Relaxed structures: SrIn2Ag

A uniaxial stress strained SrIn2Ag along [100]. Positive strain is tensile. Indices refer to the conventional cell of the ordered crystal (P4/mmm). The atoms and the rest of the lattice relaxed, so that the only stress is the imposed one.

SrIn2Ag (P4/mmm), -1.5% uniaxial strain along [100], relaxed in PBEsol:
{"group": "Pmmm", "cell": {"a": 3.476, "b": 3.547, "c": 7.944}, "sites": [["Ag", "1a", 0, 0, 0], ["In", "2t", 0.5, 0.5, 0.2016], ["Sr", "1c", 0, 0, 0.5]]}

SrIn2Ag (P4/mmm), +1.5% uniaxial strain along [100], relaxed in PBEsol:
{"group": "Pmmm", "cell": {"a": 3.513, "b": 3.582, "c": 7.889}, "sites": [["Ag", "1a", 0, 0, 0], ["In", "2t", 0.5, 0.5, 0.2012], ["Sr", "1c", 0, 0, 0.5]]}

SrIn2Ag (P4/mmm), +3% uniaxial strain along [100], relaxed in PBEsol:
{"group": "Pmmm", "cell": {"a": 3.496, "b": 3.635, "c": 7.857}, "sites": [["Ag", "1a", 0, 0, 0], ["In", "2t", 0.5, 0.5, 0.2009], ["Sr", "1c", 0, 0, 0.5]]}

SrIn2Ag (P4/mmm), +3% uniaxial strain along [100], other dimensions held, relaxed in PBEsol:
{"group": "Pmmm", "cell": {"a": 3.529, "b": 3.635, "c": 7.915}, "sites": [["Ag", "1a", 0, 0, 0], ["In", "2t", 0.5, 0.5, 0.2], ["Sr", "1c", 0, 0, 0.5]]}
